Relaxed structures: In2Ga2Al3As7

In In2Ga2Al3As7, every Ga atom was replaced by B or Sb. Each began in the structure of In2Ga2Al3As7, and the atoms and the lattice relaxed within its symmetry.

In2Ga2Al3As7 (R3m), relaxed in r2SCAN (VASP):
{"group": "R3m", "cell": {"a": 4.098, "c": 70.408}, "sites": [["Al", "3a", 0, 0, 0.1422], ["Al", "3a", 0, 0, 0.5731], ["Al", "3a", 0, 0, 0.9985], ["As", "3a", 0, 0, 0.1072], ["As", "3a", 0, 0, 0.2507], ["As", "3a", 0, 0, 0.3946], ["As", "3a", 0, 0, 0.5384], ["As", "3a", 0, 0, 0.6761], ["As", "3a", 0, 0, 0.8197], ["As", "3a", 0, 0, 0.9636], ["Ga", "3a", 0, 0, 0.2857], ["Ga", "3a", 0, 0, 0.4293], ["In", "3a", 0, 0, 0.7136], ["In", "3a", 0, 0, 0.8572]]}

In2Ga2Al3As7 (R3m), relaxed in PBEsol (VASP):
{"group": "R3m", "cell": {"a": 4.095, "c": 70.311}, "sites": [["Al", "3a", 0, 0, 0.1422], ["Al", "3a", 0, 0, 0.5731], ["Al", "3a", 0, 0, 0.9986], ["As", "3a", 0, 0, 0.1071], ["As", "3a", 0, 0, 0.2507], ["As", "3a", 0, 0, 0.3946], ["As", "3a", 0, 0, 0.5383], ["As", "3a", 0, 0, 0.6762], ["As", "3a", 0, 0, 0.8198], ["As", "3a", 0, 0, 0.9636], ["Ga", "3a", 0, 0, 0.2857], ["Ga", "3a", 0, 0, 0.4293], ["In", "3a", 0, 0, 0.7137], ["In", "3a", 0, 0, 0.8572]]}

In2B2Al3As7 (R3m), relaxed in PBEsol (VASP):
{"group": "R3m", "cell": {"a": 3.92, "c": 68.492}, "sites": [["Al", "3a", 0, 0, 0.0028], ["Al", "3a", 0, 0, 0.4243], ["Al", "3a", 0, 0, 0.8606], ["As", "3a", 0, 0, 0.0388], ["As", "3a", 0, 0, 0.1812], ["As", "3a", 0, 0, 0.3235], ["As", "3a", 0, 0, 0.4598], ["As", "3a", 0, 0, 0.6022], ["As", "3a", 0, 0, 0.7448], ["As", "3a", 0, 0, 0.8966], ["B", "3a", 0, 0, 0.5722], ["B", "3a", 0, 0, 0.7145], ["In", "3a", 0, 0, 0.1432], ["In", "3a", 0, 0, 0.2855]]}

In2Sb2Al3As7 (R3m), unstable to distortion according to a learned potential, relaxed in PBEsol (VASP):
{"group": "R3m", "cell": {"a": 4.113, "c": 77.899}, "sites": [["Al", "3a", 0, 0, 0.0002], ["Al", "3a", 0, 0, 0.147], ["Al", "3a", 0, 0, 0.5682], ["As", "3a", 0, 0, 0.115], ["As", "3a", 0, 0, 0.2443], ["As", "3a", 0, 0, 0.3906], ["As", "3a", 0, 0, 0.5364], ["As", "3a", 0, 0, 0.6757], ["As", "3a", 0, 0, 0.8228], ["As", "3a", 0, 0, 0.9679], ["In", "3a", 0, 0, 0.7104], ["In", "3a", 0, 0, 0.8572], ["Sb", "3a", 0, 0, 0.2837], ["Sb", "3a", 0, 0, 0.4307]]}

In2Sb2Al3As7 (R3m), held on the lattice of In2Ga2Al3As7, relaxed in r2SCAN (VASP):
{"group": "R3m", "cell": {"a": 4.099, "c": 70.367}, "sites": [["Al", "3a", 0, 0, 0.0011], ["Al", "3a", 0, 0, 0.1475], ["Al", "3a", 0, 0, 0.5701], ["As", "3a", 0, 0, 0.1139], ["As", "3a", 0, 0, 0.244], ["As", "3a", 0, 0, 0.3904], ["As", "3a", 0, 0, 0.5367], ["As", "3a", 0, 0, 0.6747], ["As", "3a", 0, 0, 0.8216], ["As", "3a", 0, 0, 0.9673], ["In", "3a", 0, 0, 0.7112], ["In", "3a", 0, 0, 0.8579], ["Sb", "3a", 0, 0, 0.2838], ["Sb", "3a", 0, 0, 0.4299]]}

In2Sb2Al3As7 (R3m), held on the lattice of In2Ga2Al3As7, relaxed in PBEsol (VASP):
{"group": "R3m", "cell": {"a": 4.097, "c": 70.25}, "sites": [["Al", "3a", 0, 0, 0.4296], ["Al", "3a", 0, 0, 0.8524], ["Al", "3a", 0, 0, 0.9988], ["As", "3a", 0, 0, 0.0329], ["As", "3a", 0, 0, 0.1785], ["As", "3a", 0, 0, 0.3255], ["As", "3a", 0, 0, 0.4632], ["As", "3a", 0, 0, 0.6095], ["As", "3a", 0, 0, 0.7557], ["As", "3a", 0, 0, 0.8863], ["In", "3a", 0, 0, 0.1421], ["In", "3a", 0, 0, 0.2889], ["Sb", "3a", 0, 0, 0.5702], ["Sb", "3a", 0, 0, 0.7163]]}
